Monoclinic Cs2CaZn2Te4 from first principles

This crystal was modelled from Cs2CaCd2Te4 (C2/m) by replacing Cd by Zn.

r2SCAN: meta-GGA DFT (VASP), gave the structure
HSE06: hybrid DFT (VASP), at the r2SCAN geometry
PBEsol: plane-wave DFT (GPAW), relaxed for itself
PET-OMat-S: machine-learned potential, relaxed for itself

Computing times, on virtual CPUs of a shared Intel Xeon server
Method | k-points | One run
r2SCAN (VASP) | 6×3×6 | not given
r2SCAN (GPAW) | 6×3×6 | 37 min on 8 CPUs
PBEsol (GPAW) | 6×3×6 | 5.1 min on 8 CPUs
HSE06 (VASP) | 3×2×3 | not given
PET-OMat-S | n/a | under 1 s on 1 CPU
One run is the wall time to compute the 9-atom cell from scratch, at fixed geometry with those k-points, plus any analysis of its bands, orbitals and charges, which differs between methods.

Spin-orbit coupling is left out of the properties listed below, though the crystal holds Te.

Property | Method and value
Band gap (eV) | r2SCAN gives 1.69, HSE06 gives 2.20, PBEsol gives 1.30
Formation energy (eV/atom) | r2SCAN gives −1.157, PBEsol gives −0.948, PET-OMat-S gives −0.983
Volume per atom (Å³) | r2SCAN gives 36.42, PBEsol gives 34.48, PET-OMat-S gives 37.26
Bulk modulus (GPa) | PET-OMat-S gives 18
Harmonic-mean electron mass (m_e) | r2SCAN gives 0.391

In r2SCAN the gap is nearly direct; the valence edge is mainly Te p.

At 0 K, PET-OMat-S finds no imaginary vibration in a supercell of 36 atoms.

The crystal is monoclinic (C2/m). Its primitive cell in extended XYZ format, in Å:
9
Lattice="0 4.494 0 -2.7887 0 8.5293 8.5716 -2.247 -0.0647" pbc="T T T"
Ca 0 0 0
Zn 5.58 0 0.198
Zn 0.203 2.247 8.267
Te 3.049 0 1.323
Te 2.733 2.247 7.142
Te 7.544 0 1.899
Te -1.761 2.247 6.566
Cs 0.691 0 4.654
Cs 5.092 2.247 3.811

Ca has 6 Te at 3.16 to 3.32 Å; Zn has 4 Te at 2.60 to 2.77 Å.